Monoclinic Ge2Sc2S2Te3 from first principles

This crystal was modelled from Ge2Sb2S2Te3 (Cm; itself made from Ge2Sb2Te5 by substitution) by replacing Sb by Sc.

We optimised the atoms and lattice with plane-wave r2SCAN in VASP, keeping the symmetry. For comparison we relaxed it with PBE (VASP) and the machine-learned potential PET-OMat-S.

Computing times, on virtual CPUs of a shared server
Method | k-points | One run
r2SCAN (VASP) | 5×5×4 | 5.3 min on 4 CPUs
PBE (VASP) | 5×5×4 | 4.2 min on 2 CPUs
PET-OMat-S | n/a | under 1 s on 1 CPU
One run is the wall time to compute the 9-atom cell from scratch, at fixed geometry with those k-points, plus any analysis of its bands, orbitals and charges, which differs between methods.

A machine-learned potential finds that this structure, once disturbed, distorts and gains at least 16 meV per atom. Spin-orbit coupling is left out of the properties listed below, though the crystal holds Te. The formation energy's elemental references include the S8 molecule.

{"space_group": "Cm (No. 8)", "abc_angstrom": [12.803, 5.721, 9.037], "angles": [90, 134.22, 90], "sites": [["S", "2a", 0.0171, 0, 0.0101], ["S", "2a", 0.8267, 0, 0.2489], ["Ge", "2a", 0.4981, 0, 0.012], ["Ge", "2a", 0.2716, 0, 0.183], ["Sc", "2a", 0.0722, 0, 0.358], ["Sc", "2a", 0.9126, 0, 0.598], ["Te", "2a", 0.3874, 0, 0.5872], ["Te", "2a", 0.2064, 0, 0.7945], ["Te", "2a", 0.6078, 0, 0.4083]]}

At 0 K, PET-OMat-S finds it unstable, with imaginary vibration at the zone centre (down to 119i cm⁻¹).

Property | r2SCAN | PBE | PET-OMat-S
Band gap (eV) | 0.89 | 0.72 | n/a
Formation energy (eV/atom) | −0.883 | −0.780 | −0.787
Volume per atom (Å³) | 26.36 | 26.51 | 26.51
Harmonic-mean electron mass (m_e) | 0.600 | 0.590 | n/a

In r2SCAN the gap is direct; the valence edge is mainly Te p and Ge s; the conduction edge is mainly Sc d. GLLB-SC in the program GPAW has no result, as it didn't converge within the allowed steps.